Relaxed structures: ZnMn2Te4

Biaxial strain was applied to ZnMn2Te4 in the (111) plane. Positive strain is tensile. Indices refer to the conventional cell of the ordered crystal (Fd-3m). The atoms and the rest of the lattice relaxed, so that the only stress is the imposed one.

ZnMn2Te4 (Fd-3m), -1.5% biaxial strain in the (111) plane, spin-polarized, relaxed in PBE (GPAW):
{"group": "R-3m", "cell": {"a": 8.004, "c": 20.14}, "sites": [["Mn", "3a", 0, 0, 0], ["Mn", "9d", 0, 0.5, 0.5], ["Te", "6c", 0, 0, 0.2411], ["Te", "18h", 0.0235, 0.5117, 0.7528], ["Zn", "6c", 0, 0, 0.3729]]}

ZnMn2Te4 (Fd-3m), -0.75% biaxial strain in the (111) plane, spin-polarized, relaxed in PBE (GPAW):
{"group": "R-3m", "cell": {"a": 8.065, "c": 20.024}, "sites": [["Mn", "3a", 0, 0, 0], ["Mn", "9d", 0, 0.5, 0.5], ["Te", "6c", 0, 0, 0.2411], ["Te", "18h", 0.0237, 0.5118, 0.7529], ["Zn", "6c", 0, 0, 0.374]]}

ZnMn2Te4 (Fd-3m), +0.75% biaxial strain in the (111) plane, spin-polarized, relaxed in PBE (GPAW):
{"group": "R-3m", "cell": {"a": 8.187, "c": 19.783}, "sites": [["Mn", "3a", 0, 0, 0], ["Mn", "9d", 0, 0.5, 0.5], ["Te", "6c", 0, 0, 0.241], ["Te", "18h", 0.024, 0.512, 0.7531], ["Zn", "6c", 0, 0, 0.376]]}

ZnMn2Te4 (Fd-3m), +1.5% biaxial strain in the (111) plane, spin-polarized, relaxed in PBE (GPAW):
{"group": "R-3m", "cell": {"a": 8.248, "c": 19.661}, "sites": [["Mn", "3a", 0, 0, 0], ["Mn", "9d", 0, 0.5, 0.5], ["Te", "6c", 0, 0, 0.2409], ["Te", "18h", 0.0242, 0.5121, 0.7532], ["Zn", "6c", 0, 0, 0.3769]]}

ZnMn2Te4 (Fd-3m), +1.5% biaxial strain in the (111) plane, other dimensions held, spin-polarized, relaxed in PBE (GPAW):
{"group": "R-3m", "cell": {"a": 8.248, "c": 19.904}, "sites": [["Mn", "3a", 0, 0, 0], ["Mn", "9d", 0, 0.5, 0.5], ["Te", "6c", 0, 0, 0.2407], ["Te", "18h", 0.0247, 0.5124, 0.7532], ["Zn", "6c", 0, 0, 0.376]]}
